LiBaSr3B3N6 (R-3m)

This crystal was built from LiSr4B3N6 (Im-3m) by replacing 25% of the Sr by Ba in an ordered pattern.

Method
The geometry is from HSE06 (VASP, 520 eV cutoff) under symmetry constraints. Values from r2SCAN (VASP), the machine-learned potential PET-OMAD-S and PBEsol (VASP) follow a separate relaxation.

Computing times, on virtual CPUs of a shared Intel Xeon server
Method | k-points | One run
HSE06 (VASP) | 3×3×3 | 5.2 min on 12 CPUs
PBEsol (VASP) | 5×5×5 | 3.4 min on 1 CPU
r2SCAN (VASP) | 5×5×5 | 2.9 min on 2 CPUs
HSE12s (VASP) | 3×3×3 | 4.6 min on 16 CPUs
PET-OMAD-S | n/a | under 1 s on 1 CPU
One run is the wall time to compute the 14-atom cell from scratch, at fixed geometry with those k-points, plus any analysis of its bands, orbitals and charges, which differs between methods. Semilocal runs correct the energies, forces and stresses of HSE06 (VASP) for a coarse k-mesh, and a single run's time leaves them out.

The HSE06 k-mesh is coarse, which can put its gap about 0.05 eV off.

Properties
Property | HSE06 | r2SCAN | PET-OMAD-S | PBEsol
Band gap (eV) | 3.37 | 2.73 | n/a | 2.19
Formation energy (eV/atom) | −1.135 | −1.297 | −1.146 | −1.152
Volume per atom (Å³) | 15.29 | 15.32 | 14.92 | 14.94
Bulk modulus (GPa) | n/a | n/a | 74 | n/a
Harmonic-mean electron mass (m_e) | 0.379 | 0.392 | n/a | 0.373
Harmonic-mean hole mass (m_e) | 0.76 | 0.79 | n/a | 0.73

In HSE06 the gap is indirect. AK13 in the program VASP disagrees on the band gap, giving 4.22 eV.

Stability
At 0 K, PET-OMAD-S finds it unstable, with imaginary vibration at the zone centre (down to 33i cm⁻¹).

Structure
data_LiBaSr3B3N6
_symmetry_space_group_name_H-M 'R-3m'
_symmetry_Int_Tables_number 166
_cell_length_a 10.474
_cell_length_b 10.474
_cell_length_c 6.761
_cell_angle_alpha 90
_cell_angle_beta 90
_cell_angle_gamma 120
loop_
_atom_site_label
_atom_site_fract_x
_atom_site_fract_y
_atom_site_fract_z
Li1 0 0 0
B1 0 0.5 0
N1 0.1112 0.2225 0.2022
Ba1 0 0 0.5
Sr1 0 0.5 0.5

Ba has 6 N at 2.85 Å; Sr has 6 N at 2.68 to 2.69 Å; Li has 6 N at 2.44 Å.